Relaxed structures: PtPdNi2Si4

One point defect at a time was put into PtPdNi2Si4: Ni-on-Pd antisite; Si-on-Pt antisite. The perfect cell has 32 atoms. Its lattice was held, and the atoms relaxed.

PtPdNi2Si4 (Pm), relaxed in PBE:
{"group": "Pm", "cell": {"a": 5.419, "b": 3.462, "c": 5.885, "beta": 90.05}, "sites": [["Ni", "1a", 0.0033, 0, 0.1934], ["Ni", "1b", 0.4963, 0.5, 0.6949], ["Pd", "1b", 0.9916, 0.5, 0.8144], ["Pt", "1a", 0.5079, 0, 0.313], ["Si", "1a", 0.1797, 0, 0.5769], ["Si", "1a", 0.6703, 0, 0.915], ["Si", "1b", 0.3215, 0.5, 0.0757], ["Si", "1b", 0.8293, 0.5, 0.4166]]}

A neutral Ni-on-Pd antisite in PtPdNi2Si4 (Pm), 32-atom cell, relaxed in PBE:
32
Lattice="-5.4169 0 5.8822 5.4218 0 5.8869 -5.4194 6.9241 -0.0024" pbc="T T T"
Ni -2.717 1.705 1.785
Ni -2.749 5.193 1.789
Si -4.459 3.527 2.436
Si -4.459 6.86 2.436
Si -6.31 5.193 3.346
Si -0.937 1.73 3.441
Si -0.935 5.193 3.435
Pt 2.735 0 4.036
Pt -2.684 3.462 4.034
Pt -8.088 6.886 4.054
Ni -5.404 3.472 4.732
Ni -5.404 6.914 4.732
Ni 0.016 3.485 4.775
Si -3.663 1.734 5.432
Si 1.756 1.728 5.434
Si -3.679 5.193 5.437
Si -1.785 0.002 6.384
Si -7.204 3.46 6.382
Si -1.724 3.506 6.397
Si -1.724 6.88 6.397
Pd -5.448 1.731 6.982
Pd -0.028 1.731 6.984
Pd -5.463 5.193 6.983
Ni -0.054 5.193 7.001
Ni -2.714 1.757 7.67
Ni -2.705 5.193 7.668
Si 0.976 0 8.386
Si -4.443 3.462 8.384
Si -0.934 1.732 9.326
Pt -2.666 3.5 9.941
Ni -5.4 6.901 10.657
Si -3.753 5.193 11.389

A neutral Si-on-Pt antisite in PtPdNi2Si4 (Pm), 32-atom cell, relaxed in PBE:
32
Lattice="-5.4169 0 5.8822 5.4218 0 5.8869 -5.4194 6.9241 -0.0024" pbc="T T T"
Ni -2.736 1.777 1.763
Ni -2.731 5.161 1.832
Si 0.947 0 2.527
Si -4.443 3.458 2.465
Si -0.907 1.816 3.393
Si -6.327 5.108 3.391
Si -0.921 5.213 3.433
Pt -2.658 3.448 4.022
Pt 2.724 0 4.07
Si -2.586 0 4.16
Ni -0.178 0 4.681
Ni -5.387 3.433 4.745
Ni 0.033 3.491 4.747
Si 1.74 1.769 5.426
Si -3.68 5.155 5.424
Si -3.63 1.722 5.47
Si -9.049 5.202 5.467
Si 3.587 0 6.39
Si -7.193 3.474 6.352
Si -1.774 3.45 6.354
Si -1.833 0 6.492
Pd -5.473 1.685 6.96
Pd -0.043 1.704 6.968
Pd -5.463 5.22 6.965
Pd -0.053 5.239 6.962
Ni -2.734 5.147 7.648
Ni -2.729 1.763 7.717
Si -4.441 3.466 8.349
Si 1.088 0 8.398
Si -0.918 1.711 9.317
Pt -2.655 3.476 9.907
Ni 0.046 0 10.597
